Trigonal Zn2ZrSiO6 from first principles

Zn2ZrSiO6 was modelled from Zn2HfSnO6 (R3; itself made from ZnSnO3 by substitution) by replacing Sn by Si, then replacing Hf by Zr.

The geometry is from PBEsol (VASP, 520 eV cutoff) under symmetry constraints. Single-point runs followed with the hybrid HSE06@PBE (GPAW). Values from the machine-learned potential MACE-MPA-0 follow a separate relaxation.

Computing times, on virtual CPUs of a shared server
Method | k-points | One run
PBEsol (VASP) | 6×6×6 | not given
TASK (GPAW) | 6×6×6 | 8.8 min on 2 CPUs
HSE06@PBE (GPAW) | 4×4×4 | 4 min on 6 CPUs
MACE-MPA-0 | n/a | under 1 s on 1 CPU
One run is the wall time to compute the 10-atom cell from scratch, at fixed geometry with those k-points, plus any analysis of its bands, orbitals and charges, which differs between methods.

The crystal is trigonal (R3). Its primitive cell in JSON:
{"lattice_angstrom": [[3.9289, -2.6766, 2.5326], [0.4639, -5.3665, 0.0], [3.9289, -2.6766, -2.5326]], "species": ["O", "O", "O", "O", "O", "O", "Zn", "Zn", "Si", "Zr"], "fractional": [[0.889, 0.2117, 0.6439], [0.6439, 0.889, 0.2117], [0.2117, 0.6439, 0.889], [0.1063, 0.7552, 0.3452], [0.7552, 0.3452, 0.1063], [0.3452, 0.1063, 0.7552], [0.2827, 0.2827, 0.2827], [0.7654, 0.7654, 0.7654], [0.9961, 0.9961, 0.9961], [0.5016, 0.5016, 0.5016]]}

At 0 K, MACE-MPA-0 finds no imaginary vibration in a supercell of 80 atoms.

Property | PBEsol | HSE06@PBE | MACE-MPA-0
Band gap (eV) | 3.47 | 5.42 | n/a
Formation energy (eV/atom) | −2.422 | n/a | −2.418
Volume per atom (Å³) | 10.05 | n/a | 10.48
Bulk modulus (GPa) | n/a | n/a | 186

In PBEsol the gap is direct; the valence edge is mainly O p; the conduction edge is mainly Zn s and O s.